Relaxed structures: Sr9In3O2

One point defect at a time was put into Sr9In3O2: In-on-Sr antisite (12-fold site); In vacancy (site 1 of 2); In interstitial. The perfect cell has 28 atoms. Its lattice was held, and the atoms relaxed.

Sr9In3O2 (P-3m1), relaxed in r2SCAN (our DFT code):
{"group": "P-3m1", "cell": {"a": 7.484, "c": 9.161}, "sites": [["In", "1a", 0, 0, 0], ["In", "2d", "1/3", "2/3", 0.3358], ["O", "2d", "1/3", "2/3", 0.836], ["Sr", "3e", 0, 0.5, 0], ["Sr", "6i", 0.1732, 0.3465, 0.6762]]}

Sr9In3O2 (P-3m1), relaxed in PBEsol (our DFT code):
{"group": "P-3m1", "cell": {"a": 7.394, "c": 9.055}, "sites": [["In", "1a", 0, 0, 0], ["In", "2d", "1/3", "2/3", 0.3364], ["O", "2d", "1/3", "2/3", 0.8358], ["Sr", "3e", 0, 0.5, 0], ["Sr", "6i", 0.173, 0.346, 0.6759]]}

Sr9In3O2 (P-3m1), relaxed in r2SCAN+SOC (our DFT code):
{"group": "P-3m1", "cell": {"a": 7.481, "c": 9.161}, "sites": [["In", "1a", 0, 0, 0], ["In", "2d", "1/3", "2/3", 0.3358], ["O", "2d", "1/3", "2/3", 0.836], ["Sr", "3e", 0, 0.5, 0], ["Sr", "6i", 0.1732, 0.3463, 0.6762]]}

Sr9In3O2 (P-3m1), relaxed in rev-vdW-DF2 (CP2K):
{"group": "P-3m1", "cell": {"a": 7.501, "c": 9.188}, "sites": [["In", "1a", 0, 0, 0], ["In", "2d", "1/3", "2/3", 0.3359], ["O", "2d", "1/3", "2/3", 0.8368], ["Sr", "3e", 0, 0.5, 0], ["Sr", "6i", 0.1724, 0.3448, 0.6753]]}

A neutral In-on-Sr antisite (12-fold site) in Sr9In3O2 (P-3m1), 28-atom cell, relaxed in r2SCAN (our DFT code):
{"group": "C2/m", "cell": {"a": 12.963, "b": 7.484, "c": 18.322, "beta": 90.0}, "sites": [["In", "2a", 0, 0, 0], ["In", "2b", 0, 0.5, 0], ["In", "2c", 0, 0, 0.5], ["In", "4i", 0.1678, 0.5, 0.6668], ["In", "4i", 0.1718, 0.5, 0.1669], ["O", "4i", 0.1638, 0.5, 0.4165], ["O", "4i", 0.178, 0.5, 0.9136], ["Sr", "2d", 0, 0.5, 0.5], ["Sr", "4e", 0.25, 0.25, 0], ["Sr", "4f", 0.25, 0.25, 0.5], ["Sr", "4i", 0.1796, 0, 0.1694], ["Sr", "4i", 0.1814, 0, 0.6689], ["Sr", "8j", 0.077, 0.2645, 0.8483], ["Sr", "8j", 0.0779, 0.2592, 0.3403]]}

A neutral In-on-Sr antisite (12-fold site) in Sr9In3O2 (P-3m1), 28-atom cell, relaxed in PBEsol (our DFT code):
{"group": "C2/m", "cell": {"a": 12.807, "b": 7.394, "c": 18.11, "beta": 90.0}, "sites": [["In", "2a", 0, 0, 0], ["In", "2b", 0, 0.5, 0], ["In", "2c", 0, 0, 0.5], ["In", "4i", 0.1682, 0.5, 0.6669], ["In", "4i", 0.1717, 0.5, 0.1667], ["O", "4i", 0.1636, 0.5, 0.4163], ["O", "4i", 0.1781, 0.5, 0.9134], ["Sr", "2d", 0, 0.5, 0.5], ["Sr", "4e", 0.25, 0.25, 0], ["Sr", "4f", 0.25, 0.25, 0.5], ["Sr", "4i", 0.1795, 0, 0.1699], ["Sr", "4i", 0.1821, 0, 0.6698], ["Sr", "8j", 0.0765, 0.2641, 0.8482], ["Sr", "8j", 0.0773, 0.2587, 0.3403]]}

A neutral In-on-Sr antisite (12-fold site) in Sr9In3O2 (P-3m1), 28-atom cell, relaxed in r2SCAN+SOC (our DFT code):
{"group": "C2/m", "cell": {"a": 12.957, "b": 7.481, "c": 18.322, "beta": 90.0}, "sites": [["In", "2a", 0, 0, 0], ["In", "2b", 0, 0.5, 0], ["In", "2c", 0, 0, 0.5], ["In", "4i", 0.1679, 0.5, 0.6667], ["In", "4i", 0.1718, 0.5, 0.1671], ["O", "4i", 0.1639, 0.5, 0.4165], ["O", "4i", 0.1781, 0.5, 0.9135], ["Sr", "2d", 0, 0.5, 0.5], ["Sr", "4e", 0.25, 0.25, 0], ["Sr", "4f", 0.25, 0.25, 0.5], ["Sr", "4i", 0.1796, 0, 0.1695], ["Sr", "4i", 0.1812, 0, 0.6688], ["Sr", "8j", 0.0769, 0.2644, 0.8484], ["Sr", "8j", 0.078, 0.2591, 0.3403]]}

A neutral In-on-Sr antisite (12-fold site) in Sr9In3O2 (P-3m1), 28-atom cell, relaxed in rev-vdW-DF2 (CP2K):
{"group": "C2/m", "cell": {"a": 12.992, "b": 7.501, "c": 18.375, "beta": 90.0}, "sites": [["In", "2a", 0, 0, 0], ["In", "2b", 0, 0.5, 0], ["In", "2c", 0, 0, 0.5], ["In", "4i", 0.1677, 0.5, 0.6664], ["In", "4i", 0.1737, 0.5, 0.1671], ["O", "4i", 0.1634, 0.5, 0.4165], ["O", "4i", 0.1779, 0.5, 0.9135], ["Sr", "2d", 0, 0.5, 0.5], ["Sr", "4e", 0.25, 0.25, 0], ["Sr", "4f", 0.25, 0.25, 0.5], ["Sr", "4i", 0.1808, 0, 0.1713], ["Sr", "4i", 0.182, 0, 0.6708], ["Sr", "8j", 0.0746, 0.2633, 0.8484], ["Sr", "8j", 0.0765, 0.2579, 0.3401]]}

A neutral In vacancy (site 1 of 2) in Sr9In3O2 (P-3m1), 28-atom cell, relaxed in r2SCAN (our DFT code):
{"group": "P-3m1", "cell": {"a": 7.484, "c": 18.322}, "sites": [["In", "1b", 0, 0, 0.5], ["In", "2d", "1/3", "2/3", 0.3322], ["In", "2d", "1/3", "2/3", 0.8383], ["O", "2d", "1/3", "2/3", 0.0801], ["O", "2d", "1/3", "2/3", 0.5821], ["Sr", "3e", 0, 0.5, 0], ["Sr", "3f", 0, 0.5, 0.5], ["Sr", "6i", 0.1726, 0.3451, 0.6609], ["Sr", "6i", 0.1754, 0.3508, 0.1674]]}

A neutral In vacancy (site 1 of 2) in Sr9In3O2 (P-3m1), 28-atom cell, relaxed in PBEsol (our DFT code):
{"group": "P-3m1", "cell": {"a": 7.394, "c": 18.11}, "sites": [["In", "1b", 0, 0, 0.5], ["In", "2d", "1/3", "2/3", 0.3316], ["In", "2d", "1/3", "2/3", 0.8374], ["O", "2d", "1/3", "2/3", 0.0798], ["O", "2d", "1/3", "2/3", 0.5822], ["Sr", "3e", 0, 0.5, 0], ["Sr", "3f", 0, 0.5, 0.5], ["Sr", "6i", 0.1722, 0.3445, 0.6609], ["Sr", "6i", 0.1751, 0.3502, 0.1673]]}

A neutral In vacancy (site 1 of 2) in Sr9In3O2 (P-3m1), 28-atom cell, relaxed in r2SCAN+SOC (our DFT code):
{"group": "P-3m1", "cell": {"a": 7.481, "c": 18.322}, "sites": [["In", "1b", 0, 0, 0.5], ["In", "2d", "1/3", "2/3", 0.332], ["In", "2d", "1/3", "2/3", 0.8385], ["O", "2d", "1/3", "2/3", 0.0801], ["O", "2d", "1/3", "2/3", 0.5821], ["Sr", "3e", 0, 0.5, 0], ["Sr", "3f", 0, 0.5, 0.5], ["Sr", "6i", 0.1725, 0.345, 0.6609], ["Sr", "6i", 0.1754, 0.3507, 0.1674]]}

A neutral In vacancy (site 1 of 2) in Sr9In3O2 (P-3m1), 28-atom cell, relaxed in rev-vdW-DF2 (CP2K):
{"group": "P-3m1", "cell": {"a": 7.501, "c": 18.375}, "sites": [["In", "1b", 0, 0, 0.5], ["In", "2d", "1/3", "2/3", 0.3319], ["In", "2d", "1/3", "2/3", 0.8372], ["O", "2d", "1/3", "2/3", 0.0803], ["O", "2d", "1/3", "2/3", 0.5816], ["Sr", "3e", 0, 0.5, 0], ["Sr", "3f", 0, 0.5, 0.5], ["Sr", "6i", 0.1718, 0.3436, 0.6613], ["Sr", "6i", 0.1743, 0.3485, 0.1671]]}

A neutral In interstitial in Sr9In3O2 (P-3m1), 28-atom cell, relaxed in r2SCAN (our DFT code):
{"group": "P-3m1", "cell": {"a": 7.484, "c": 18.322}, "sites": [["In", "1a", 0, 0, 0], ["In", "2c", 0, 0, 0.2573], ["In", "2d", "1/3", "2/3", 0.0839], ["In", "2d", "1/3", "2/3", 0.579], ["O", "2d", "1/3", "2/3", 0.3376], ["O", "2d", "1/3", "2/3", 0.8166], ["Sr", "6i", 0.0002, 0.5001, 0.7384], ["Sr", "6i", 0.1731, 0.3461, 0.4169], ["Sr", "6i", 0.1789, 0.3578, 0.8963]]}

A neutral In interstitial in Sr9In3O2 (P-3m1), 28-atom cell, relaxed in PBEsol (our DFT code):
{"group": "P-3m1", "cell": {"a": 7.394, "c": 18.11}, "sites": [["In", "1a", 0, 0, 0], ["In", "2c", 0, 0, 0.2578], ["In", "2d", "1/3", "2/3", 0.0821], ["In", "2d", "1/3", "2/3", 0.5785], ["O", "2d", "1/3", "2/3", 0.3381], ["O", "2d", "1/3", "2/3", 0.8157], ["Sr", "6i", 0.0002, 0.5001, 0.7382], ["Sr", "6i", 0.1727, 0.3454, 0.4171], ["Sr", "6i", 0.179, 0.358, 0.8961]]}

A neutral In interstitial in Sr9In3O2 (P-3m1), 28-atom cell, relaxed in r2SCAN+SOC (our DFT code):
{"group": "P-3m1", "cell": {"a": 7.481, "c": 18.322}, "sites": [["In", "1a", 0, 0, 0], ["In", "2c", 0, 0, 0.2577], ["In", "2d", "1/3", "2/3", 0.0849], ["In", "2d", "1/3", "2/3", 0.579], ["O", "2d", "1/3", "2/3", 0.3377], ["O", "2d", "1/3", "2/3", 0.8166], ["Sr", "6i", 0.0002, 0.5001, 0.7385], ["Sr", "6i", 0.173, 0.346, 0.4169], ["Sr", "6i", 0.1787, 0.3575, 0.8963]]}

A neutral In interstitial in Sr9In3O2 (P-3m1), 28-atom cell, relaxed in rev-vdW-DF2 (CP2K):
{"group": "P-3m1", "cell": {"a": 7.501, "c": 18.375}, "sites": [["In", "1a", 0, 0, 0], ["In", "2c", 0, 0, 0.2575], ["In", "2d", "1/3", "2/3", 0.0833], ["In", "2d", "1/3", "2/3", 0.5788], ["O", "2d", "1/3", "2/3", 0.3376], ["O", "2d", "1/3", "2/3", 0.8161], ["Sr", "6i", 0.0003, 0.5002, 0.7383], ["Sr", "6i", 0.1722, 0.3445, 0.4173], ["Sr", "6i", 0.1782, 0.3563, 0.8964]]}
